Computed properties of WMoNi4 (C2/m)

The starting structure is that of MoPt2 (Immm), with Pt replaced by Ni and half of the Mo replaced by W in one ordered arrangement.

Method
VASP relaxed the cell in PBEsol, with PBE PAW potentials (Ni, Mo_sv, W_sv), a 450 eV cutoff, Gaussian smearing of 0.1 eV. A copy was also relaxed with the machine-learned potential PET-OMat-S.

Computing times, on virtual CPUs of a shared server
Method | k-points | One run
PBEsol (VASP) | 14×14×14 | 2.9 min on 12 CPUs
PET-OMat-S | n/a | under 1 s on 1 CPU
One run is the wall time to compute the 6-atom cell from scratch, at fixed geometry with those k-points, plus any analysis of its bands, orbitals and charges, which differs between methods.

The density of states is a broadened average over interpolated bands, and can be 20% or more from the value at the Fermi level itself. The properties listed below are for a state with no moment on Ni.

Properties
Method | Formation energy (eV/atom) | Volume per atom (Å³) | Bulk modulus (GPa) | Density of states at E_F (states/eV per atom)
PBEsol | −0.104 | 11.95 | n/a | 0.66
PET-OMat-S | −0.088 | 12.34 | 231 | n/a

It has no band gap in PBEsol. The force field EAM has no result, as it relaxes the parent to another structure.

Stability
At 0 K, PET-OMat-S finds no imaginary vibration in a supercell of 48 atoms.

Structure
{"space_group": "C2/m (No. 12)", "abc_angstrom": [8.434, 2.608, 7.215], "angles": [90, 115.33, 90], "sites": [["Ni", "4i", 0.331, 0, 0.6655], ["Ni", "4i", 0.3307, 0, 0.1654], ["Mo", "2a", 0, 0, 0], ["W", "2c", 0, 0, 0.5]]}